Relaxed structures: W3Zr2Si4

In W3Zr2Si4, every Zr atom was replaced by Ti, Pd or Pt. Each began in the structure of W3Zr2Si4, and the atoms and the lattice relaxed within its symmetry.

W3Ti2Si4 (C2/m), unstable to distortion according to a learned potential, relaxed in PBEsol (GPAW):
{"group": "C2/m", "cell": {"a": 12.257, "b": 4.563, "c": 4.792, "beta": 105.92}, "sites": [["Si", "4i", 0.0633, 0.5, 0.2943], ["Si", "4i", 0.1206, 0, 0.0577], ["Ti", "4i", 0.2163, 0, 0.614], ["W", "2c", 0, 0, 0.5], ["W", "4i", 0.1554, 0.5, 0.842]]}

W3Pd2Si4 (C2/m), relaxed in PBEsol (GPAW):
{"group": "C2/m", "cell": {"a": 12.374, "b": 4.539, "c": 4.666, "beta": 103.97}, "sites": [["Pd", "4i", 0.2228, 0, 0.5863], ["Si", "4i", 0.0582, 0.5, 0.2849], ["Si", "4i", 0.1153, 0, 0.0513], ["W", "2c", 0, 0, 0.5], ["W", "4i", 0.1566, 0.5, 0.847]]}

W3Pt2Si4 (C2/m), relaxed in PBEsol (GPAW):
{"group": "C2/m", "cell": {"a": 12.493, "b": 4.574, "c": 4.596, "beta": 101.64}, "sites": [["Pt", "4i", 0.2241, 0, 0.5958], ["Si", "4i", 0.0538, 0.5, 0.2768], ["Si", "4i", 0.1119, 0, 0.058], ["W", "2c", 0, 0, 0.5], ["W", "4i", 0.1566, 0.5, 0.8344]]}

W3Ti2Si4 (C2/m), held on the lattice of W3Zr2Si4, relaxed in r2SCAN (VASP):
{"group": "C2/m", "cell": {"a": 12.866, "b": 4.669, "c": 4.956, "beta": 106.68}, "sites": [["Si", "4i", 0.0641, 0.5, 0.3031], ["Si", "4i", 0.1257, 0, 0.0538], ["Ti", "4i", 0.2144, 0, 0.6152], ["W", "2c", 0, 0, 0.5], ["W", "4i", 0.1542, 0.5, 0.8432]]}

W3Ti2Si4 (C2/m), held on the lattice of W3Zr2Si4, relaxed in PBEsol (GPAW):
{"group": "C2/m", "cell": {"a": 12.81, "b": 4.63, "c": 4.947, "beta": 107.19}, "sites": [["Si", "4i", 0.0641, 0.5, 0.2995], ["Si", "4i", 0.1251, 0, 0.0537], ["Ti", "4i", 0.2144, 0, 0.6147], ["W", "2c", 0, 0, 0.5], ["W", "4i", 0.1542, 0.5, 0.8424]]}
